Computed properties of Hf2ZrIr6Pt3 (C2/m)

Hf2ZrIr6Pt3 was built from ZrIr2Pt (P4/mmm) by replacing 66.7% of the Zr by Hf in an ordered pattern.

r2SCAN: meta-GGA DFT (our DFT code), gave the structure
PBEsol: plane-wave DFT (our DFT code), relaxed for itself
SevenNet-0: machine-learned potential, relaxed for itself

Computing times, on virtual CPUs of a shared AMD EPYC server
Method | k-points | One run
r2SCAN (our DFT code) | 6×6×4 | 2.1 min on 1 CPU
PBEsol (our DFT code) | 6×6×4 | 83 s on 1 CPU
SCAN+rVV10 (VASP) | 6×6×4 | not given
SevenNet-0 | n/a | under 1 s on 1 CPU
One run is the wall time to compute the 12-atom cell from scratch, at fixed geometry with those k-points, plus any analysis of its bands, orbitals and charges, which differs between methods.

The density of states is a broadened average over interpolated bands, and can be 20% or more from the value at the Fermi level itself. The k-mesh alone can make changes of about 3% in the density of states, so its trend here is hardly resolved.

The crystal is monoclinic (C2/m). Its primitive cell in extended XYZ format, in Å:
12
Lattice="-3.9879 0.0004 -3.9122 -0.0004 3.9879 -3.9122 3.9882 -3.9882 -3.912" pbc="T T T"
Hf 0.003 -0.003 -0.004
Hf -0.003 0.003 -7.82
Zr 0 0 -3.912
Ir 0.001 -1.999 -5.872
Ir -0.001 -1.989 -9.777
Ir 0 1.994 -5.868
Ir 1.989 0.001 -9.777
Ir -1.994 0 -5.868
Ir 1.999 -0.001 -5.872
Pt 1.99 -1.99 -7.824
Pt -1.994 1.994 -7.824
Pt 1.998 -1.998 -3.913

Property | Method and value
Formation energy (eV/atom) | r2SCAN gives −0.927, PBEsol gives −0.864, SevenNet-0 gives −0.846
Volume per atom (Å³) | r2SCAN gives 15.55, PBEsol gives 15.31, SevenNet-0 gives 15.92
Bulk modulus (GPa) | PBEsol gives 290, SevenNet-0 gives 259
Density of states within 0.4 eV of E_F (states/eV per atom) | r2SCAN gives 0.47, PBEsol gives 0.51
Shear modulus (GPa) | PBEsol gives 173, SevenNet-0 gives 55

It has no band gap in r2SCAN, and the states at the Fermi level are mainly Ir d.

At 0 K, r2SCAN finds no imaginary vibration at the zone centre.